WMo2VTe8 (Pm)

The starting structure is that of MoTe2 (P2_1/m), with 1/4 of the Mo replaced by V and 1/4 of the Mo replaced by W in one ordered arrangement.

How was it computed?
The geometry is from PBE+D3(BJ) (VASP, 500 eV cutoff) under symmetry constraints.

Computing times, on virtual CPUs of a shared server
Method | k-points | One run
PBE+D3(BJ) (VASP) | 5×9×2 | 3.4 min on 4 CPUs
One run is the wall time to compute the 12-atom cell from scratch, at fixed geometry with those k-points, plus any analysis of its bands, orbitals and charges, which differs between methods.

The density of states is a broadened average over interpolated bands, and can be 20% or more from the value at the Fermi level itself.

What does the calculation predict?
Property | PBE+D3(BJ)
Formation energy (eV/atom) | −0.227
Volume per atom (Å³) | 23.86
Density of states within 0.4 eV of E_F (states/eV per atom) | 0.36

It has no band gap in PBE+D3(BJ), and the states at the Fermi level are mainly Te p, V d and Mo d.

Where are the atoms?
data_WMo2VTe8
_symmetry_space_group_name_H-M 'Pm'
_symmetry_Int_Tables_number 6
_cell_length_a 6.319
_cell_length_b 3.47
_cell_length_c 13.09
_cell_angle_alpha 90
_cell_angle_beta 94
_cell_angle_gamma 90
loop_
_atom_site_label
_atom_site_fract_x
_atom_site_fract_y
_atom_site_fract_z
V1 0.1713 0 0.9928
Mo1 0.6878 0 0.5094
Mo2 0.3247 0.5 0.4921
Te1 0.4331 0.5 0.1032
Te2 0.5443 0 0.8933
Te3 0.9385 0 0.1557
Te4 0.0595 0.5 0.845
Te5 0.4108 0 0.342
Te6 0.6016 0.5 0.6591
Te7 0.9178 0.5 0.3931
Te8 0.0947 0 0.6085
W1 0.816 0.5 0.0057